Relaxed structures: K2HN

In K2HN, a fraction x of the K atoms was replaced by Ag. Every composition used one cell of 8 atoms with 4 of these sites, and the atoms and the lattice relaxed.

K2HN (R3m), relaxed in PBE:
{"group": "R3m", "cell": {"a": 4.957, "c": 12.168}, "sites": [["H", "3a", 0, 0, 0.9297], ["K", "3a", 0, 0, 0.2363], ["K", "3a", 0, 0, 0.7255], ["N", "3a", 0, 0, 0.0154]]}

KAgHN (R3m), relaxed in PBE:
{"group": "R3m", "cell": {"a": 4.177, "c": 13.754}, "sites": [["Ag", "3a", 0, 0, 0.2909], ["H", "3a", 0, 0, 0.0483], ["K", "3a", 0, 0, 0.781], ["N", "3a", 0, 0, 0.9728]]}

Ag2HN (R3m), relaxed in PBE:
{"group": "R3m", "cell": {"a": 4.103, "c": 11.359}, "sites": [["Ag", "3a", 0, 0, 0.2905], ["Ag", "3a", 0, 0, 0.775], ["H", "3a", 0, 0, 0.0595], ["N", "3a", 0, 0, 0.968]]}
